Trigonal Ba2SrFe2PbO9 from first principles

This crystal was modelled from Ba3Fe2PbO9 (P-3m1) by replacing 33.3% of the Ba by Sr in an ordered pattern.

Method
The geometry is from r2SCAN (VASP, 520 eV cutoff) under symmetry constraints. Single-point runs followed with PBEsol+SOC (VASP). Values from PBEsol (VASP) follow a separate relaxation.

Computing times, on virtual CPUs of a shared Intel Xeon server
Method | k-points | One run
r2SCAN (VASP) | 7×7×5 | not given
r2SCAN (GPAW) | 7×7×5 | 10 min on 8 CPUs
PBEsol (VASP) | 7×7×5 | not given
PBEsol+SOC (VASP) | 7×7×5 | not given
LAK (VASP) | 7×7×5 | not given
TM (VASP) | 7×7×5 | not given
HSE06 (VASP) | 4×4×3 | not given
PBEsol+DMFT (w2dynamics) | 8×8×6 | not given
One run is the wall time to compute the 15-atom cell from scratch, at fixed geometry with those k-points, plus any analysis of its bands, orbitals and charges, which differs between methods. DMFT's k-points and times are for primitive cells, which can have fewer atoms, and one run covers its bands and all the iterations of its loop.

r2SCAN tends to overstate a metal's moments. The density of states is a broadened average over interpolated bands, and can be 20% or more from the value at the Fermi level itself. Bulk Ba2SrFe2PbO9 was computed with parallel spins. At its relaxed geometry under PBEsol, one antiparallel start ends within 15 meV per magnetic atom, so the true order is left open.

Properties
Formation energy (eV/atom): r2SCAN gives −2.115, PBEsol gives −1.938
Spin moment per atom (μB): r2SCAN gives 0.53, PBEsol gives 0.49, PBEsol+SOC gives 0.51
Volume per atom (Å³): r2SCAN gives 13.04, PBEsol gives 12.81
Density of states within 0.4 eV of E_F (states/eV per atom): r2SCAN gives 0.11, PBEsol gives 0.29, PBEsol+SOC gives 0.27

It has no band gap in r2SCAN, and the states at the Fermi level are mainly O p and Fe d. Dynamical mean-field theory (PBEsol+DMFT in w2dynamics; U = 7.2 eV and J = 0.82 eV on Fe d; a static U of 8 eV on O p) describes the paramagnet at 600 K. Such results depend on U and J, and some true Mott insulators stay metals. The paramagnet is a bad metal, in which d electrons of Fe scatter too strongly to form quasiparticles, so it has no mass enhancement. It has unscreened d moments of up to 3.8 μB.

Stability
At 0 K, the machine-learned potential SevenNet-l3i5 finds a vibration that is very soft or unstable.

Structure
The crystal is trigonal (P-3m1). Its primitive cell in extended XYZ format, in Å:
15
Lattice="5.6788 0 0 -2.8394 4.918 0 0 0 7.005" pbc="T T T"
O 2.839 0 0
O -1.42 2.459 0
O 1.42 2.459 0
O -1.366 4.067 4.817
O 4.205 0.851 2.188
O 0 1.702 4.817
O 2.839 3.216 2.188
O 1.366 4.067 4.817
O 1.474 0.851 2.188
Fe 0 3.279 5.913
Fe 2.839 1.639 1.092
Sr 0 0 0
Ba 0 3.279 2.27
Ba 2.839 1.639 4.735
Pb 0 0 3.503